Relaxed structures from a DFT study of Bi on Al's site in Al2O3 (R-3c)

They can include metastable forms and reference structures, such as a clean host or a free molecule. Learned potentials proposed many of the starting structures, and made any amorphous part.

A periodic cell (Al31BiO48), relaxed in HSE06:
80
Lattice="-4.7595 -8.2436 0 -9.5189 0 0 -4.7595 -2.7479 -8.6638" pbc="T T T"
Al -9.522 -8.152 -8.459
Al -11.814 -4.165 -8.458
Al -7.214 -4.174 -8.459
Al -14.276 -8.245 -8.424
O -13.447 -9.579 -7.557
O -8.396 -9.252 -7.604
O -11.158 -8.388 -7.57
O -15.846 -8.293 -7.558
O -13.534 -6.86 -7.558
O -8.763 -6.704 -7.6
O -10.94 -5.546 -7.6
O -6.19 -5.474 -7.571
O -13.332 -4.59 -7.604
O -8.846 -4.24 -7.6
O -11.2 -2.626 -7.571
O -6.822 -2.647 -7.605
Bi -4.755 -2.747 -7.098
Al -11.885 -6.888 -6.74
Al -7.128 -6.853 -6.74
Al -9.536 -2.751 -6.74
Al -9.517 -5.497 -6.264
Al -11.986 -9.602 -6.228
Al -16.596 -9.549 -6.227
Al -14.246 -5.583 -6.228
O -14.989 -9.726 -5.382
O -12.638 -8.125 -5.382
O -7.855 -8.105 -5.385
O -15.2 -6.887 -5.382
O -10.433 -6.877 -5.42
O -12.605 -5.633 -5.385
O -7.863 -5.603 -5.42
O -10.253 -4.015 -5.421
O -8.089 -2.755 -5.385
O -10.336 -9.696 -5.343
O -5.471 -4.109 -5.343
O -12.741 -2.687 -5.341
Al -9.523 -8.239 -4.571
Al -11.887 -4.12 -4.571
Al -7.138 -4.133 -4.571
Al -14.276 -8.245 -4.543
Al -11.896 -6.866 -4.082
Al -7.142 -6.873 -4.082
Al -9.512 -2.752 -4.082
Al -4.757 -2.749 -4.13
O -8.802 -6.977 -3.258
O -11.156 -5.376 -3.258
O -8.592 -4.138 -3.258
O -3.819 -4.107 -3.26
O -6.401 -2.881 -3.26
O -4.05 -1.257 -3.26
O -10.998 -8.232 -3.215
O -6.21 -8.244 -3.225
O -13.549 -6.986 -3.224
O -6.409 -5.411 -3.216
O -11.143 -2.849 -3.215
O -8.791 -1.259 -3.224
Al -9.517 -5.497 -2.414
Al -4.732 -5.484 -2.426
Al -7.138 -1.404 -2.426
Al -2.401 -1.361 -2.426
Al -14.277 -8.245 -1.909
Al -9.539 -8.241 -1.949
Al -11.881 -4.107 -1.95
Al -7.13 -4.144 -1.95
O -7.9 -8.364 -1.142
O -10.248 -6.754 -1.093
O -12.807 -5.464 -1.143
O -8.064 -5.503 -1.093
O -10.238 -4.238 -1.093
O -5.479 -4.234 -1.097
O -7.844 -2.665 -1.143
O -3.111 -2.634 -1.097
O -5.682 -1.382 -1.096
O -12.651 -8.35 -1.007
O -5.48 -6.786 -1.009
O -10.421 -1.358 -1.01
Al -7.208 -6.881 -0.251
Al -11.87 -6.805 -0.251
Al -9.474 -2.806 -0.251
Al -4.757 -2.749 -0.247

A periodic cell (Al31BiO48, charge -1, net moment 1 μB), relaxed in HSE06:
80
Lattice="-4.7595 -8.2436 0 -9.5189 0 0 -4.7595 -2.7479 -8.6638" pbc="T T T"
Al -9.52 -8.146 -8.467
Al -11.809 -4.17 -8.466
Al -7.221 -4.175 -8.466
Al -14.276 -8.244 -8.417
O -13.451 -9.571 -7.552
O -8.38 -9.219 -7.594
O -11.154 -8.389 -7.573
O -15.838 -8.292 -7.553
O -13.537 -6.867 -7.553
O -8.76 -6.7 -7.599
O -10.939 -5.551 -7.599
O -6.191 -5.47 -7.574
O -13.31 -4.62 -7.595
O -8.852 -4.239 -7.599
O -6.861 -2.651 -7.591
O -11.203 -2.63 -7.573
Bi -4.759 -2.745 -7.323
Al -11.894 -6.891 -6.733
Al -7.12 -6.859 -6.733
Al -9.534 -2.741 -6.733
Al -9.517 -5.497 -6.263
Al -16.63 -9.576 -6.202
Al -11.948 -9.618 -6.202
Al -14.252 -5.542 -6.203
O -14.989 -9.725 -5.382
O -12.639 -8.125 -5.382
O -7.857 -8.1 -5.378
O -15.2 -6.888 -5.382
O -10.433 -6.869 -5.418
O -12.6 -5.635 -5.378
O -7.87 -5.607 -5.418
O -10.247 -4.019 -5.419
O -8.094 -2.759 -5.377
O -10.373 -9.651 -5.283
O -5.493 -4.163 -5.284
O -12.683 -2.679 -5.279
Al -9.53 -8.239 -4.563
Al -11.883 -4.116 -4.562
Al -7.136 -4.139 -4.563
Al -14.276 -8.245 -4.534
Al -4.757 -2.75 -4.232
Al -11.898 -6.865 -4.079
Al -7.142 -6.875 -4.079
Al -9.51 -2.751 -4.079
O -8.799 -6.971 -3.252
O -11.152 -5.38 -3.252
O -8.598 -4.139 -3.252
O -3.819 -4.108 -3.256
O -6.403 -2.882 -3.255
O -4.05 -1.255 -3.255
O -10.991 -8.208 -3.2
O -6.21 -8.246 -3.227
O -13.55 -6.985 -3.226
O -6.433 -5.417 -3.201
O -11.126 -2.865 -3.199
O -8.789 -1.257 -3.226
Al -9.516 -5.497 -2.406
Al -4.744 -5.479 -2.439
Al -7.128 -1.396 -2.439
Al -2.399 -1.373 -2.439
Al -9.532 -8.247 -1.952
Al -11.89 -4.109 -1.952
Al -7.128 -4.137 -1.952
Al -14.277 -8.245 -1.866
O -12.589 -8.351 -1.066
O -7.896 -8.364 -1.142
O -10.238 -6.755 -1.087
O -5.511 -6.732 -1.07
O -12.808 -5.468 -1.143
O -8.068 -5.494 -1.086
O -10.243 -4.246 -1.087
O -5.48 -4.221 -1.093
O -7.846 -2.662 -1.144
O -3.122 -2.641 -1.093
O -10.452 -1.411 -1.069
O -5.67 -1.388 -1.093
Al -7.215 -6.875 -0.243
Al -11.859 -6.8 -0.244
Al -9.475 -2.816 -0.245
Al -4.757 -2.749 -0.246

A periodic cell (Al31BiO48, charge -2), relaxed in HSE06:
80
Lattice="-4.7595 -8.2436 0 -9.5189 0 0 -4.7595 -2.7479 -8.6638" pbc="T T T"
Al -9.52 -8.145 -8.475
Al -11.8 -4.177 -8.473
Al -7.224 -4.186 -8.472
Al -14.274 -8.251 -8.408
O -8.366 -9.204 -7.599
O -11.152 -8.394 -7.564
O -8.757 -6.705 -7.591
O -10.937 -5.559 -7.591
O -6.192 -5.476 -7.564
O -13.3 -4.644 -7.605
O -8.852 -4.243 -7.59
O -6.884 -2.658 -7.588
O -11.2 -2.637 -7.563
O -13.454 -9.574 -7.547
O -15.83 -8.295 -7.549
O -13.536 -6.879 -7.547
Bi -4.751 -2.754 -7.458
Al -11.9 -6.899 -6.719
Al -7.113 -6.872 -6.719
Al -9.531 -2.739 -6.717
Al -9.516 -5.504 -6.261
Al -16.654 -9.603 -6.189
Al -11.919 -9.636 -6.187
Al -14.255 -5.517 -6.193
O -14.99 -9.728 -5.37
O -12.638 -8.134 -5.371
O -7.86 -8.106 -5.373
O -15.196 -6.893 -5.37
O -10.432 -6.871 -5.414
O -12.596 -5.638 -5.375
O -7.874 -5.615 -5.415
O -10.241 -4.028 -5.415
O -8.093 -2.769 -5.371
O -10.387 -9.638 -5.238
O -5.502 -4.193 -5.241
O -12.656 -2.681 -5.23
Al -14.274 -8.251 -4.467
Al -9.532 -8.241 -4.549
Al -11.877 -4.123 -4.55
Al -7.138 -4.149 -4.55
Al -4.756 -2.757 -4.284
Al -11.904 -6.872 -4.069
Al -7.134 -6.887 -4.069
Al -9.507 -2.749 -4.068
O -6.405 -2.884 -3.25
O -10.97 -8.2 -3.2
O -6.217 -8.249 -3.214
O -13.541 -6.984 -3.216
O -8.792 -6.97 -3.243
O -11.147 -5.394 -3.245
O -6.452 -5.412 -3.202
O -8.605 -4.145 -3.244
O -3.818 -4.12 -3.25
O -11.123 -2.894 -3.199
O -8.785 -1.273 -3.217
O -4.043 -1.259 -3.247
Al -4.755 -5.489 -2.454
Al -7.124 -1.389 -2.453
Al -2.387 -1.389 -2.452
Al -9.514 -5.504 -2.394
Al -9.523 -8.261 -1.948
Al -11.898 -4.116 -1.949
Al -7.122 -4.134 -1.949
Al -14.279 -8.25 -1.632
O -12.474 -8.357 -1.121
O -7.889 -8.37 -1.136
O -10.222 -6.763 -1.077
O -5.569 -6.636 -1.129
O -12.807 -5.476 -1.141
O -8.072 -5.488 -1.076
O -10.249 -4.265 -1.078
O -5.479 -4.202 -1.087
O -7.844 -2.667 -1.143
O -3.14 -2.66 -1.086
O -10.504 -1.521 -1.127
O -5.647 -1.404 -1.085
Al -7.222 -6.873 -0.235
Al -11.845 -6.801 -0.238
Al -9.474 -2.835 -0.242
Al -4.754 -2.755 -0.237

A periodic cell (Al31BiO48, charge -4), relaxed in HSE06:
80
Lattice="-4.7595 -8.2436 0 -9.5189 0 0 -4.7595 -2.7479 -8.6638" pbc="T T T"
Al -11.782 -4.16 -8.492
Al -14.332 -8.233 -8.438
Al -9.558 -8.151 -8.428
Al -7.075 -4.134 -8.269
O -13.577 -9.53 -7.569
O -8.398 -9.119 -7.559
O -15.844 -8.364 -7.557
O -11.195 -8.265 -7.571
O -13.565 -6.915 -7.564
O -8.777 -6.681 -7.582
O -6.244 -5.735 -7.583
O -10.88 -5.515 -7.597
O -13.173 -4.759 -7.621
O -8.791 -4.211 -7.563
Bi -4.887 -2.983 -7.559
O -11.21 -2.654 -7.575
O -11.724 -10.629 -7.547
Al -11.945 -6.806 -6.761
Al -7.166 -7 -6.729
Al -9.533 -2.702 -6.731
Al -9.507 -5.494 -6.262
Al -16.754 -9.672 -6.235
Al -11.908 -9.556 -6.166
Al -14.344 -5.486 -6.246
O -15.048 -9.741 -5.376
O -12.656 -8.103 -5.373
O -7.872 -8.127 -5.351
O -15.213 -6.91 -5.358
O -10.438 -6.856 -5.407
O -12.63 -5.635 -5.38
O -7.888 -5.623 -5.387
O -10.252 -4.029 -5.43
O -8.102 -2.752 -5.377
O -10.362 -9.644 -5.259
O -12.722 -2.728 -5.258
O -5.516 -4.247 -5.124
Al -11.898 -4.134 -4.564
Al -14.299 -8.256 -4.485
Al -9.539 -8.241 -4.544
Al -7.172 -4.141 -4.54
Al -4.771 -2.772 -4.283
Al -11.922 -6.876 -4.087
Al -7.132 -6.882 -4.072
Al -9.536 -2.74 -4.085
O -11.161 -5.41 -3.264
O -8.622 -4.135 -3.258
O -11.175 -2.935 -3.276
O -6.406 -2.874 -3.252
O -8.734 -1.266 -3.326
O -10.962 -8.207 -3.223
O -6.225 -8.242 -3.223
O -13.555 -6.982 -3.211
O -8.794 -6.97 -3.241
O -6.474 -5.421 -3.16
O -3.828 -4.125 -3.229
O -4.034 -1.262 -3.238
Al -7.135 -1.381 -2.471
Al -9.534 -5.504 -2.406
Al -4.759 -5.488 -2.426
Al -2.364 -1.403 -2.413
Al -11.908 -4.111 -1.956
Al -9.496 -8.254 -1.937
Al -7.11 -4.123 -1.945
Al -14.304 -8.264 -1.636
O -10.339 -1.654 -1.444
O -12.477 -8.361 -1.165
O -7.818 -2.661 -1.177
O -7.85 -8.35 -1.13
O -10.259 -6.768 -1.107
O -5.573 -6.616 -1.106
O -12.81 -5.473 -1.147
O -8.095 -5.466 -1.103
O -10.259 -4.279 -1.112
O -5.463 -4.176 -1.084
O -3.083 -2.636 -1.075
O -5.615 -1.388 -1.081
Al -9.498 -2.801 -0.272
Al -11.908 -6.81 -0.206
Al -7.255 -6.811 -0.24
Al -4.688 -2.725 -0.229

A periodic cell (Al31BiO48, charge -3, net moment 1 μB), relaxed in HSE06:
80
Lattice="-4.7595 -8.2436 0 -9.5189 0 0 -4.7595 -2.7479 -8.6638" pbc="T T T"
Al -9.546 -8.128 -8.475
Al -14.281 -8.281 -8.422
Al -7.204 -4.182 -8.446
Al -11.878 -4.111 -8.432
O -13.442 -9.564 -7.554
O -8.372 -9.092 -7.583
O -11.158 -8.374 -7.571
O -15.824 -8.293 -7.556
O -8.789 -6.676 -7.595
O -10.967 -5.524 -7.587
O -6.229 -5.52 -7.567
O -13.371 -4.777 -7.593
O -8.853 -4.245 -7.586
O -6.906 -2.662 -7.592
O -11.101 -2.591 -7.58
O -13.544 -6.952 -7.547
Bi -4.606 -2.759 -7.496
Al -11.922 -6.893 -6.734
Al -7.144 -6.899 -6.733
Al -9.483 -2.723 -6.725
Al -9.526 -5.493 -6.267
Al -11.867 -9.653 -6.218
Al -16.656 -9.628 -6.208
Al -14.289 -5.531 -6.196
O -14.985 -9.727 -5.368
O -12.621 -8.15 -5.372
O -7.852 -8.11 -5.366
O -15.202 -6.901 -5.367
O -10.43 -6.866 -5.424
O -12.605 -5.642 -5.375
O -7.879 -5.616 -5.413
O -10.238 -4.024 -5.405
O -8.082 -2.766 -5.369
O -10.355 -9.647 -5.251
O -5.5 -4.185 -5.247
O -12.625 -2.666 -5.168
Al -9.525 -8.24 -4.556
Al -7.134 -4.149 -4.555
Al -14.267 -8.258 -4.476
Al -11.872 -4.135 -4.541
Al -4.746 -2.756 -4.289
Al -11.902 -6.882 -4.086
Al -7.128 -6.891 -4.073
Al -9.511 -2.747 -4.073
O -8.785 -6.967 -3.251
O -11.149 -5.4 -3.254
O -6.404 -2.882 -3.254
O -6.214 -8.253 -3.213
O -10.943 -8.203 -3.24
O -13.547 -6.975 -3.245
O -6.45 -5.407 -3.208
O -8.605 -4.144 -3.248
O -3.822 -4.123 -3.247
O -11.113 -2.898 -3.177
O -8.783 -1.278 -3.227
O -4.043 -1.258 -3.239
Al -4.757 -5.495 -2.455
Al -7.115 -1.383 -2.457
Al -9.515 -5.508 -2.402
Al -2.389 -1.387 -2.438
Al -9.529 -8.262 -1.95
Al -11.909 -4.11 -1.946
Al -7.131 -4.126 -1.948
Al -14.255 -8.255 -1.63
O -12.428 -8.307 -1.254
O -12.817 -5.47 -1.154
O -7.865 -2.657 -1.151
O -7.895 -8.368 -1.147
O -10.228 -6.758 -1.094
O -5.567 -6.638 -1.137
O -8.069 -5.497 -1.093
O -10.258 -4.279 -1.091
O -5.493 -4.189 -1.087
O -3.15 -2.655 -1.082
O -10.507 -1.52 -1.117
O -5.666 -1.391 -1.085
Al -7.213 -6.887 -0.226
Al -11.87 -6.809 -0.237
Al -9.498 -2.866 -0.247
Al -4.781 -2.726 -0.232

A periodic cell (Al31BiO48, charge +2), relaxed in DD-RSH-CAM:
80
Lattice="-4.7595 -8.2436 0 -9.5189 0 0 -4.7595 -2.7479 -8.6638" pbc="T T T"
Al -9.548 -8.168 -8.481
Al -7.188 -4.189 -8.481
Al -11.814 -4.134 -8.481
Al -14.276 -8.245 -8.429
O -13.377 -9.616 -7.578
O -8.535 -9.478 -7.616
O -11.169 -8.385 -7.571
O -15.913 -8.338 -7.578
O -13.538 -6.779 -7.579
O -8.789 -6.742 -7.596
O -10.959 -5.503 -7.596
O -6.188 -5.485 -7.572
O -13.453 -4.355 -7.615
O -8.801 -4.243 -7.596
O -6.56 -2.656 -7.616
O -11.192 -2.619 -7.572
Bi -4.758 -2.749 -6.8
Al -11.87 -6.863 -6.744
Al -7.156 -6.853 -6.744
Al -9.523 -2.776 -6.743
Al -9.517 -5.497 -6.261
Al -12.03 -9.554 -6.236
Al -16.533 -9.536 -6.237
Al -14.265 -5.645 -6.237
O -14.963 -9.73 -5.397
O -10.318 -9.717 -5.372
O -12.649 -8.1 -5.397
O -7.87 -8.133 -5.417
O -15.217 -6.909 -5.397
O -10.443 -6.871 -5.423
O -12.621 -5.608 -5.416
O -7.864 -5.614 -5.423
O -5.463 -4.085 -5.375
O -10.243 -4.009 -5.423
O -8.059 -2.754 -5.416
O -12.769 -2.694 -5.374
Al -9.51 -8.202 -4.552
Al -11.862 -4.151 -4.552
Al -7.177 -4.14 -4.552
Al -14.276 -8.245 -4.53
Al -11.899 -6.871 -4.085
Al -7.135 -6.873 -4.085
Al -9.516 -2.747 -4.085
Al -4.757 -2.748 -3.942
O -8.788 -6.982 -3.254
O -11.168 -5.383 -3.254
O -8.593 -4.124 -3.255
O -10.973 -8.243 -3.247
O -6.21 -8.244 -3.238
O -13.549 -6.985 -3.237
O -6.411 -5.384 -3.247
O -3.823 -4.125 -3.245
O -11.166 -2.862 -3.246
O -6.416 -2.869 -3.244
O -8.79 -1.258 -3.238
O -4.032 -1.25 -3.244
Al -9.516 -5.497 -2.418
Al -4.752 -5.506 -2.423
Al -7.147 -1.374 -2.423
Al -2.371 -1.366 -2.423
Al -14.276 -8.245 -1.922
Al -9.516 -8.239 -1.928
Al -11.892 -4.126 -1.928
Al -7.142 -4.126 -1.929
O -12.63 -8.353 -1.051
O -7.87 -8.367 -1.1
O -10.234 -6.756 -1.091
O -5.487 -6.768 -1.052
O -12.824 -5.489 -1.1
O -8.069 -5.49 -1.09
O -10.247 -4.249 -1.09
O -5.487 -4.233 -1.095
O -7.857 -2.639 -1.101
O -3.109 -2.642 -1.095
O -10.432 -1.373 -1.051
O -5.676 -1.376 -1.095
Al -7.176 -6.856 -0.288
Al -11.863 -6.846 -0.288
Al -9.511 -2.792 -0.287
Al -4.757 -2.75 -0.243

A periodic cell (Al31BiO48, charge +1, net moment 1 μB), relaxed in DD-RSH-CAM:
80
Lattice="-4.7595 -8.2436 0 -9.5189 0 0 -4.7595 -2.7479 -8.6638" pbc="T T T"
Al -9.538 -8.157 -8.475
Al -7.202 -4.185 -8.475
Al -11.811 -4.148 -8.474
Al -14.276 -8.244 -8.422
O -13.412 -9.598 -7.567
O -8.451 -9.35 -7.609
O -11.165 -8.386 -7.569
O -15.879 -8.316 -7.567
O -13.536 -6.819 -7.568
O -8.777 -6.723 -7.599
O -10.95 -5.523 -7.599
O -6.188 -5.48 -7.569
O -13.386 -4.491 -7.607
O -8.822 -4.242 -7.598
O -11.195 -2.622 -7.57
O -6.713 -2.647 -7.61
Bi -4.754 -2.748 -6.966
Al -11.877 -6.877 -6.74
Al -7.141 -6.852 -6.739
Al -9.531 -2.763 -6.739
Al -9.517 -5.497 -6.263
Al -12.007 -9.578 -6.229
Al -16.566 -9.544 -6.229
Al -14.256 -5.612 -6.229
O -14.978 -9.728 -5.388
O -10.321 -9.711 -5.359
O -12.642 -8.114 -5.388
O -7.859 -8.117 -5.398
O -15.208 -6.896 -5.388
O -10.439 -6.875 -5.421
O -12.613 -5.625 -5.398
O -7.862 -5.609 -5.421
O -5.467 -4.089 -5.36
O -10.249 -4.011 -5.422
O -8.077 -2.753 -5.398
O -12.762 -2.693 -5.359
Al -9.517 -8.223 -4.563
Al -11.876 -4.134 -4.562
Al -7.156 -4.136 -4.562
Al -14.276 -8.245 -4.535
Al -11.898 -6.867 -4.082
Al -7.14 -6.874 -4.082
Al -9.513 -2.75 -4.082
Al -4.757 -2.749 -4.054
O -8.797 -6.98 -3.255
O -11.162 -5.377 -3.255
O -8.591 -4.132 -3.255
O -3.819 -4.114 -3.257
O -6.408 -2.877 -3.256
O -4.044 -1.252 -3.257
O -10.986 -8.239 -3.23
O -6.208 -8.245 -3.229
O -13.551 -6.987 -3.229
O -6.408 -5.397 -3.231
O -11.155 -2.854 -3.23
O -8.791 -1.256 -3.229
Al -9.517 -5.497 -2.415
Al -4.738 -5.491 -2.426
Al -7.142 -1.395 -2.426
Al -2.392 -1.362 -2.426
Al -14.276 -8.245 -1.912
Al -9.53 -8.239 -1.942
Al -11.884 -4.115 -1.942
Al -7.136 -4.137 -1.942
O -7.888 -8.368 -1.123
O -10.242 -6.754 -1.091
O -12.815 -5.473 -1.123
O -8.068 -5.497 -1.091
O -10.24 -4.244 -1.09
O -5.481 -4.234 -1.097
O -7.847 -2.654 -1.124
O -3.111 -2.636 -1.097
O -5.68 -1.381 -1.096
O -12.642 -8.353 -1.023
O -5.483 -6.779 -1.023
O -10.426 -1.363 -1.024
Al -7.192 -6.868 -0.27
Al -11.866 -6.825 -0.27
Al -9.491 -2.799 -0.269
Al -4.757 -2.75 -0.245

A periodic cell (Al31BiO48), relaxed in DD-RSH-CAM:
80
Lattice="-4.7595 -8.2436 0 -9.5189 0 0 -4.7595 -2.7479 -8.6638" pbc="T T T"
Al -9.518 -8.153 -8.461
Al -11.817 -4.168 -8.46
Al -7.216 -4.169 -8.461
Al -14.276 -8.245 -8.419
O -13.446 -9.579 -7.558
O -8.393 -9.259 -7.613
O -11.159 -8.388 -7.571
O -15.846 -8.293 -7.558
O -13.534 -6.859 -7.559
O -8.766 -6.703 -7.599
O -10.938 -5.544 -7.599
O -6.189 -5.474 -7.571
O -13.339 -4.589 -7.612
O -8.845 -4.242 -7.599
O -11.2 -2.626 -7.571
O -6.818 -2.641 -7.614
Bi -4.755 -2.748 -7.084
Al -11.884 -6.888 -6.74
Al -7.127 -6.852 -6.74
Al -9.537 -2.751 -6.74
Al -9.517 -5.497 -6.265
Al -11.99 -9.602 -6.231
Al -16.594 -9.547 -6.23
Al -14.244 -5.585 -6.231
O -14.99 -9.726 -5.383
O -12.638 -8.125 -5.383
O -7.853 -8.104 -5.386
O -15.2 -6.886 -5.382
O -10.435 -6.877 -5.419
O -12.604 -5.636 -5.386
O -7.862 -5.605 -5.42
O -10.252 -4.013 -5.42
O -8.091 -2.754 -5.385
O -10.333 -9.696 -5.342
O -5.473 -4.107 -5.342
O -12.743 -2.69 -5.34
Al -9.524 -8.237 -4.569
Al -11.885 -4.121 -4.569
Al -7.14 -4.135 -4.569
Al -14.276 -8.245 -4.542
Al -11.897 -6.867 -4.083
Al -7.141 -6.873 -4.083
Al -9.512 -2.751 -4.083
Al -4.757 -2.749 -4.125
O -8.803 -6.978 -3.257
O -11.156 -5.374 -3.257
O -8.59 -4.139 -3.257
O -3.815 -4.107 -3.26
O -6.403 -2.884 -3.26
O -4.052 -1.253 -3.26
O -10.997 -8.233 -3.215
O -6.208 -8.245 -3.226
O -13.551 -6.987 -3.225
O -6.409 -5.409 -3.216
O -11.145 -2.849 -3.215
O -8.791 -1.256 -3.225
Al -9.516 -5.497 -2.412
Al -4.729 -5.483 -2.426
Al -7.139 -1.407 -2.425
Al -2.403 -1.359 -2.425
Al -14.277 -8.245 -1.91
Al -9.541 -8.24 -1.949
Al -11.88 -4.105 -1.95
Al -7.129 -4.147 -1.95
O -7.903 -8.366 -1.144
O -10.248 -6.751 -1.092
O -12.807 -5.461 -1.145
O -8.067 -5.505 -1.092
O -10.235 -4.239 -1.092
O -5.475 -4.238 -1.094
O -7.841 -2.667 -1.145
O -3.111 -2.629 -1.094
O -5.686 -1.384 -1.093
O -12.65 -8.352 -1.009
O -5.479 -6.784 -1.01
O -10.424 -1.358 -1.011
Al -7.208 -6.881 -0.252
Al -11.87 -6.804 -0.251
Al -9.473 -2.806 -0.252
Al -4.757 -2.749 -0.243

A periodic cell (Al31BiO48, charge -1, net moment 1 μB), relaxed in DD-RSH-CAM:
80
Lattice="-4.7595 -8.2436 0 -9.5189 0 0 -4.7595 -2.7479 -8.6638" pbc="T T T"
Al -9.514 -8.143 -8.469
Al -11.809 -4.177 -8.469
Al -7.226 -4.17 -8.468
Al -14.276 -8.244 -8.41
O -13.451 -9.572 -7.553
O -8.376 -9.228 -7.609
O -11.154 -8.389 -7.575
O -15.839 -8.291 -7.554
O -13.536 -6.866 -7.554
O -8.762 -6.699 -7.597
O -10.937 -5.55 -7.597
O -6.19 -5.468 -7.575
O -13.319 -4.62 -7.609
O -8.852 -4.241 -7.597
O -11.205 -2.63 -7.574
O -6.855 -2.644 -7.605
Bi -4.76 -2.743 -7.328
Al -11.893 -6.892 -6.732
Al -7.119 -6.858 -6.733
Al -9.535 -2.741 -6.733
Al -9.517 -5.497 -6.263
Al -16.63 -9.576 -6.2
Al -11.948 -9.618 -6.201
Al -14.252 -5.542 -6.202
O -14.988 -9.726 -5.383
O -12.639 -8.124 -5.383
O -7.857 -8.099 -5.38
O -15.201 -6.889 -5.382
O -10.436 -6.868 -5.417
O -12.599 -5.635 -5.38
O -7.869 -5.61 -5.418
O -10.245 -4.017 -5.418
O -8.095 -2.76 -5.379
O -10.376 -9.645 -5.272
O -5.496 -4.169 -5.273
O -12.677 -2.68 -5.268
Al -9.533 -8.238 -4.559
Al -11.881 -4.114 -4.558
Al -7.135 -4.142 -4.559
Al -14.276 -8.245 -4.535
Al -4.757 -2.75 -4.232
Al -11.899 -6.864 -4.08
Al -7.142 -6.877 -4.081
Al -9.509 -2.751 -4.08
O -8.801 -6.972 -3.251
O -11.152 -5.378 -3.252
O -8.596 -4.14 -3.252
O -3.813 -4.111 -3.253
O -6.408 -2.885 -3.253
O -4.05 -1.249 -3.253
O -10.991 -8.207 -3.197
O -6.209 -8.248 -3.23
O -13.552 -6.985 -3.229
O -6.433 -5.417 -3.198
O -11.125 -2.865 -3.196
O -8.788 -1.256 -3.229
Al -9.516 -5.497 -2.404
Al -4.742 -5.479 -2.438
Al -7.129 -1.399 -2.438
Al -2.4 -1.371 -2.438
Al -9.534 -8.246 -1.953
Al -11.889 -4.106 -1.953
Al -7.127 -4.139 -1.953
Al -14.277 -8.245 -1.872
O -12.591 -8.356 -1.066
O -7.9 -8.364 -1.143
O -10.238 -6.752 -1.086
O -5.506 -6.732 -1.07
O -12.807 -5.464 -1.145
O -8.071 -5.496 -1.086
O -10.241 -4.248 -1.087
O -5.476 -4.224 -1.09
O -7.844 -2.666 -1.146
O -3.121 -2.636 -1.089
O -10.454 -1.407 -1.069
O -5.674 -1.39 -1.09
Al -7.217 -6.873 -0.245
Al -11.857 -6.799 -0.246
Al -9.475 -2.819 -0.247
Al -4.757 -2.75 -0.242

A periodic cell (Al31BiO48, charge -2), relaxed in DD-RSH-CAM:
80
Lattice="-4.7595 -8.2436 0 -9.5189 0 0 -4.7595 -2.7479 -8.6638" pbc="T T T"
Al -9.512 -8.14 -8.477
Al -11.8 -4.185 -8.475
Al -7.233 -4.181 -8.474
Al -14.274 -8.25 -8.402
O -8.36 -9.212 -7.618
O -11.15 -8.396 -7.566
O -15.831 -8.294 -7.551
O -8.758 -6.704 -7.589
O -10.935 -5.558 -7.59
O -6.192 -5.473 -7.564
O -13.309 -4.645 -7.624
O -8.853 -4.245 -7.588
O -11.201 -2.637 -7.565
O -6.881 -2.648 -7.609
O -13.455 -9.575 -7.549
O -13.535 -6.88 -7.55
Bi -4.746 -2.756 -7.467
Al -11.9 -6.901 -6.719
Al -7.112 -6.872 -6.718
Al -9.533 -2.738 -6.716
Al -9.516 -5.504 -6.261
Al -16.656 -9.606 -6.187
Al -11.917 -9.637 -6.184
Al -14.256 -5.514 -6.192
O -14.99 -9.731 -5.371
O -12.636 -8.132 -5.371
O -7.862 -8.106 -5.376
O -15.199 -6.892 -5.37
O -10.434 -6.87 -5.413
O -12.594 -5.637 -5.378
O -7.874 -5.618 -5.414
O -10.239 -4.028 -5.414
O -8.092 -2.772 -5.375
O -10.393 -9.631 -5.221
O -5.505 -4.2 -5.225
O -12.648 -2.68 -5.215
Al -14.274 -8.251 -4.467
Al -9.536 -8.24 -4.543
Al -7.137 -4.154 -4.544
Al -11.874 -4.12 -4.544
Al -4.756 -2.757 -4.285
Al -11.904 -6.87 -4.071
Al -7.137 -6.889 -4.071
Al -9.505 -2.75 -4.07
O -6.219 -8.251 -3.22
O -10.971 -8.198 -3.196
O -13.542 -6.982 -3.223
O -8.794 -6.971 -3.243
O -11.146 -5.391 -3.244
O -6.453 -5.414 -3.197
O -8.604 -4.146 -3.244
O -3.811 -4.125 -3.245
O -11.122 -2.893 -3.195
O -6.413 -2.888 -3.246
O -8.782 -1.273 -3.223
O -4.042 -1.25 -3.243
Al -4.753 -5.491 -2.452
Al -7.126 -1.39 -2.451
Al -9.514 -5.503 -2.393
Al -2.387 -1.387 -2.45
Al -9.525 -8.261 -1.949
Al -11.897 -4.114 -1.95
Al -7.121 -4.135 -1.95
Al -14.278 -8.251 -1.636
O -12.479 -8.364 -1.119
O -7.894 -8.37 -1.138
O -10.222 -6.759 -1.078
O -5.561 -6.637 -1.126
O -12.804 -5.473 -1.143
O -8.076 -5.489 -1.077
O -10.246 -4.266 -1.078
O -5.476 -4.204 -1.082
O -7.843 -2.671 -1.145
O -3.139 -2.657 -1.081
O -10.508 -1.512 -1.124
O -5.65 -1.406 -1.081
Al -7.227 -6.868 -0.239
Al -11.84 -6.801 -0.241
Al -9.475 -2.839 -0.244
Al -4.754 -2.755 -0.235
